Relaxed structures: PtSi3P2

The amount of B in PtSi3P2 was varied, by putting it in place of one Si atom (site 1 of 6) in cells of 36, 24 and 12 atoms. In each cell the atoms and the lattice relaxed.

PtSi3P2 (P1), relaxed in r2SCAN+D3(BJ)-ATM:
12
Lattice="4.8487 -0.0002 0.0002 -1.6972 5.216 0 -0.4913 -0.3824 8.0535" pbc="T T T"
Si 2.336 3.169 0.894
Si 3.428 1.215 1.582
Si 1.386 0.108 1.98
P 0.828 3.432 2.637
Pt 0.017 1.309 3.564
Si 2.186 4.462 4.15
P 3.333 2.666 4.87
Si 1.575 1.356 5.433
P 1.083 4.809 6.118
Si -0.672 3.526 6.751
P 0.508 1.749 7.415
Pt 4.356 -0.381 8.052

PtSi3P2 (P1), relaxed in HSE06:
12
Lattice="4.8484 0.0036 -0.0016 -1.693 5.2091 0.0053 -0.4945 -0.3752 8.0574" pbc="T T T"
Si 2.339 3.173 0.9
Si 3.43 1.213 1.584
Si 1.379 0.114 1.979
P 0.827 3.428 2.64
Pt 0.015 1.317 3.567
Si 2.188 4.463 4.15
P 3.336 2.666 4.873
Si 1.573 1.362 5.44
P 1.09 4.804 6.125
Si -0.671 3.528 6.758
P 0.509 1.751 7.426
Pt 4.35 -0.365 8.048

B substituting for Si (site 1 of 6) in PtSi3P2 (P1), 5.56% B, relaxed in r2SCAN:
36
Lattice="6.5083 -5.2267 0.0222 -4.3608 0.3817 -8.0391 7.9472 5.2174 0.0331" pbc="T T T"
Si -0.372 -1.686 -7.182
Si 2.827 3.535 -7.155
Si 4.467 -1.658 -7.124
Si -0.95 1.61 -6.447
Si 3.88 1.591 -6.409
Si 8.719 1.593 -6.44
Si -2.972 0.45 -6.086
Si 1.823 0.476 -6.062
Si 6.661 0.482 -6.048
P 2.967 -1.396 -5.372
P 7.816 -1.402 -5.386
P 6.15 3.806 -5.346
Pt 0.487 1.708 -4.477
Pt 5.317 1.691 -4.432
Pt 10.119 1.697 -4.435
Si -0.439 -0.375 -3.868
Si 9.16 -0.383 -3.86
Si 4.289 -0.369 -3.821
P 5.459 -2.17 -3.162
P 3.782 3.033 -3.137
P 8.686 3.119 -2.985
Si 3.715 -3.488 -2.577
Si 2.022 1.706 -2.589
Si 6.9 1.766 -2.572
P 3.087 -0.127 -1.851
P 8.058 -0.028 -1.897
P 12.901 -0.023 -1.87
B 1.596 -1.394 -1.405
Si 6.304 -1.318 -1.285
Si 11.15 -1.309 -1.253
P 7.481 -3.089 -0.595
P 5.798 2.126 -0.606
P 10.507 2.262 -0.64
Pt 0.065 -0.046 -0.039
Pt 4.79 -0.006 0.002
Pt 9.628 0.023 0.019

B substituting for Si (site 1 of 6) in PtSi3P2 (P1), 5.56% B, relaxed in PBEsol:
36
Lattice="6.4587 -5.2025 0.0178 -4.3262 0.375 -8.0194 7.8882 5.1951 0.034" pbc="T T T"
Si -0.358 -1.684 -7.164
Si 4.442 -1.641 -7.105
Si 2.814 3.521 -7.134
Si -0.939 1.599 -6.43
Si 3.856 1.578 -6.388
Si 8.681 1.572 -6.447
Si -2.964 0.441 -6.066
Si 1.799 0.466 -6.054
Si 6.609 0.485 -6.039
P 2.934 -1.401 -5.363
P 7.745 -1.405 -5.384
P 6.097 3.776 -5.338
Pt 0.488 1.707 -4.464
Pt 5.283 1.689 -4.418
Pt 10.045 1.698 -4.418
Si -0.427 -0.381 -3.873
Si 9.092 -0.382 -3.866
Si 4.252 -0.365 -3.813
P 5.426 -2.169 -3.166
P 3.769 3.017 -3.135
P 8.644 3.102 -2.975
Si 3.679 -3.474 -2.563
Si 2.009 1.701 -2.583
Si 6.849 1.764 -2.569
P 8.009 -0.037 -1.891
P 12.826 -0.03 -1.864
P 3.065 -0.14 -1.833
B 1.552 -1.367 -1.371
Si 6.248 -1.316 -1.279
Si 11.064 -1.297 -1.247
P 7.428 -3.086 -0.586
P 5.752 2.106 -0.595
P 10.409 2.26 -0.629
Pt 0.077 -0.053 -0.07
Pt 4.74 0.004 -0.015
Pt 9.549 0.044 0.001

B substituting for Si (site 1 of 6) in PtSi3P2 (P1), 5.56% B, relaxed in r2SCAN+D3(BJ)-ATM:
36
Lattice="6.4856 -5.212 0.0223 -4.3447 0.382 -8.012 7.9177 5.2004 0.032" pbc="T T T"
Si -0.368 -1.68 -7.157
Si 4.454 -1.652 -7.099
Si 2.818 3.525 -7.131
Si -0.948 1.606 -6.426
Si 3.865 1.587 -6.388
Si 8.689 1.587 -6.423
Si -2.962 0.448 -6.063
Si 1.817 0.474 -6.042
Si 6.637 0.48 -6.028
P 2.955 -1.393 -5.355
P 7.787 -1.4 -5.37
P 6.125 3.792 -5.33
Pt 0.486 1.705 -4.462
Pt 5.299 1.686 -4.416
Pt 10.082 1.691 -4.42
Si -0.435 -0.375 -3.857
Si 4.273 -0.367 -3.808
Si 9.128 -0.383 -3.849
P 5.44 -2.164 -3.153
P 3.769 3.023 -3.127
P 8.657 3.107 -2.977
Si 3.703 -3.478 -2.566
Si 2.016 1.701 -2.579
Si 6.875 1.76 -2.564
P 8.03 -0.03 -1.892
P 12.856 -0.025 -1.864
P 3.076 -0.128 -1.843
B 1.589 -1.391 -1.397
Si 6.281 -1.315 -1.28
Si 11.11 -1.307 -1.248
P 7.454 -3.081 -0.591
P 5.777 2.118 -0.603
P 10.468 2.252 -0.637
Pt 0.063 -0.045 -0.042
Pt 4.769 -0.004 -0.002
Pt 9.593 0.025 0.015

B substituting for Si (site 1 of 6) in PtSi3P2 (P1), 5.56% B, relaxed in HSE06:
36
Lattice="6.4835 -5.1996 0.0159 -4.3442 0.3701 -8.0107 7.9277 5.2036 0.0341" pbc="T T T"
Si -0.368 -1.677 -7.159
Si 4.455 -1.643 -7.097
Si 2.831 3.521 -7.128
Si -0.947 1.595 -6.422
Si 3.87 1.574 -6.387
Si 8.697 1.589 -6.412
Si -2.967 0.44 -6.069
Si 1.817 0.477 -6.044
Si 6.639 0.479 -6.03
P 2.953 -1.394 -5.353
P 7.794 -1.401 -5.377
P 6.131 3.784 -5.331
Pt 0.487 1.707 -4.462
Pt 5.305 1.689 -4.417
Pt 10.09 1.702 -4.421
Si -0.436 -0.374 -3.866
Si 9.136 -0.377 -3.859
Si 4.273 -0.364 -3.812
P 5.443 -2.16 -3.156
P 3.779 3.017 -3.126
P 8.668 3.112 -2.976
Si 3.703 -3.47 -2.567
Si 2.017 1.704 -2.575
Si 6.882 1.764 -2.561
P 8.04 -0.03 -1.895
P 12.868 -0.021 -1.872
P 3.081 -0.128 -1.839
B 1.597 -1.398 -1.409
Si 6.281 -1.305 -1.282
Si 11.116 -1.295 -1.252
P 7.455 -3.071 -0.587
P 5.787 2.118 -0.598
P 10.479 2.254 -0.632
Pt 0.062 -0.04 -0.05
Pt 4.767 0.008 -0.007
Pt 9.596 0.041 0.006

B substituting for Si (site 1 of 6) in PtSi3P2 (P1), 8.33% B, relaxed in r2SCAN:
24
Lattice="3.1098 5.2134 0.0175 6.4783 -5.2252 0.0336 -4.3509 0.3866 -8.0159" pbc="T T T"
Si -0.372 -1.665 -7.165
Si 4.481 -1.684 -7.114
Si -0.941 1.603 -6.413
Si 3.868 1.602 -6.429
Si -2.971 0.451 -6.052
Si 1.813 0.477 -6.07
P 2.952 -1.4 -5.369
P 1.323 3.816 -5.345
Pt 0.51 1.707 -4.454
Pt 5.244 1.696 -4.415
Si -0.428 -0.376 -3.848
Si 4.254 -0.373 -3.813
P 5.436 -2.17 -3.145
P 3.83 3.1 -2.969
Si 3.694 -3.485 -2.557
Si 2.048 1.734 -2.564
P 8.035 -0.024 -1.865
P 3.062 -0.127 -1.841
B 1.583 -1.396 -1.392
Si 6.278 -1.309 -1.269
P 0.964 2.136 -0.608
P 5.647 2.258 -0.646
Pt 0.067 -0.041 -0.036
Pt 4.756 0.02 -0.016

B substituting for Si (site 1 of 6) in PtSi3P2 (P1), 8.33% B, relaxed in PBEsol:
24
Lattice="3.0842 5.1948 0.0273 6.4231 -5.2054 0.0313 -4.3205 0.3734 -7.9962" pbc="T T T"
Si -0.362 -1.666 -7.149
Si 4.443 -1.683 -7.088
Si -0.936 1.585 -6.383
Si 3.854 1.58 -6.42
Si 1.786 0.471 -6.062
Si -2.967 0.436 -6.033
P 2.909 -1.412 -5.362
P 1.304 3.788 -5.327
Pt 0.508 1.705 -4.436
Pt 5.198 1.692 -4.388
Si -0.418 -0.384 -3.852
Si 4.207 -0.375 -3.805
P 5.396 -2.171 -3.143
P 3.819 3.085 -2.951
Si 2.033 1.733 -2.559
Si 3.652 -3.478 -2.541
P 3.034 -0.14 -1.821
P 7.985 -0.037 -1.846
B 1.54 -1.374 -1.357
Si 6.216 -1.309 -1.259
P 0.956 2.115 -0.593
P 5.58 2.257 -0.622
Pt 0.076 -0.048 -0.066
Pt 4.705 0.039 -0.032

B substituting for Si (site 1 of 6) in PtSi3P2 (P1), 8.33% B, relaxed in r2SCAN+D3(BJ)-ATM:
24
Lattice="3.0971 5.1994 0.0212 6.4532 -5.2119 0.0338 -4.3371 0.3822 -7.9906" pbc="T T T"
Si -0.372 -1.664 -7.142
Si 4.462 -1.682 -7.087
Si -0.942 1.596 -6.389
Si 3.851 1.595 -6.406
Si 1.803 0.472 -6.052
Si -2.963 0.446 -6.031
P 2.936 -1.4 -5.351
P 1.315 3.803 -5.325
Pt 0.507 1.702 -4.438
Pt 5.221 1.691 -4.395
Si -0.426 -0.378 -3.837
Si 4.235 -0.374 -3.8
P 5.414 -2.165 -3.134
P 3.815 3.089 -2.957
Si 2.039 1.729 -2.554
Si 3.679 -3.478 -2.547
P 8.005 -0.026 -1.853
P 3.049 -0.129 -1.832
B 1.576 -1.396 -1.386
Si 6.253 -1.307 -1.263
P 0.96 2.13 -0.602
P 5.624 2.25 -0.638
Pt 0.065 -0.039 -0.038
Pt 4.735 0.023 -0.019

B substituting for Si (site 1 of 6) in PtSi3P2 (P1), 8.33% B, relaxed in HSE06:
24
Lattice="3.0965 5.197 0.0229 6.433 -5.1982 0.0241 -4.3206 0.37 -7.9993" pbc="T T T"
Si -0.365 -1.662 -7.152
Si 4.458 -1.677 -7.1
Si -0.929 1.582 -6.396
Si 3.859 1.589 -6.419
Si 1.799 0.471 -6.064
Si -2.962 0.439 -6.039
P 2.93 -1.404 -5.367
P 1.318 3.792 -5.334
Pt 0.513 1.701 -4.442
Pt 5.215 1.698 -4.403
Si -0.421 -0.383 -3.851
Si 4.227 -0.371 -3.815
P 5.408 -2.163 -3.145
P 3.821 3.087 -2.96
Si 2.04 1.731 -2.551
Si 3.666 -3.469 -2.547
P 7.997 -0.026 -1.868
P 3.047 -0.134 -1.841
B 1.561 -1.388 -1.383
Si 6.237 -1.301 -1.272
P 0.962 2.123 -0.595
P 5.61 2.257 -0.634
Pt 0.068 -0.041 -0.052
Pt 4.721 0.037 -0.031

B substituting for Si (site 1 of 6) in PtSi3P2 (P1), 16.7% B, relaxed in r2SCAN:
12
Lattice="4.7063 -0.0113 0.0643 -1.6597 5.2153 -0.0141 -0.3695 -0.3685 7.8943" pbc="T T T"
Si 2.313 3.155 0.822
Si 3.393 1.226 1.58
Si 1.368 0.058 1.895
P 0.882 3.439 2.616
Pt 0.062 1.34 3.51
Si 2.176 4.459 4.173
P 3.35 2.724 4.99
Si 1.587 1.352 5.402
P 0.965 4.722 6.101
B -0.501 3.446 6.521
P 0.438 1.903 7.272
Pt -1.991 4.834 7.787

B substituting for Si (site 1 of 6) in PtSi3P2 (P1), 16.7% B, relaxed in PBEsol:
12
Lattice="4.6528 -0.0083 0.072 -1.6376 5.1971 -0.0123 -0.3525 -0.3605 7.8808" pbc="T T T"
Si 2.304 3.148 0.825
Si 3.375 1.219 1.579
Si 1.344 0.056 1.888
P 0.872 3.423 2.611
Pt 0.07 1.349 3.513
Si 2.161 4.45 4.164
P 3.339 2.721 4.992
Si 1.574 1.357 5.403
P 0.973 4.699 6.107
B -0.507 3.453 6.535
P 0.428 1.906 7.28
Pt -1.944 4.824 7.743

B substituting for Si (site 1 of 6) in PtSi3P2 (P1), 16.7% B, relaxed in r2SCAN+D3(BJ)-ATM:
12
Lattice="4.6868 -0.0116 0.0675 -1.6532 5.2036 -0.0132 -0.3623 -0.3645 7.8667" pbc="T T T"
Si 2.306 3.147 0.822
Si 3.38 1.225 1.579
Si 1.364 0.057 1.887
P 0.879 3.433 2.61
Pt 0.065 1.341 3.5
Si 2.171 4.451 4.16
P 3.34 2.719 4.975
Si 1.584 1.35 5.386
P 0.966 4.712 6.085
B -0.494 3.439 6.499
P 0.44 1.901 7.252
Pt -1.979 4.828 7.757
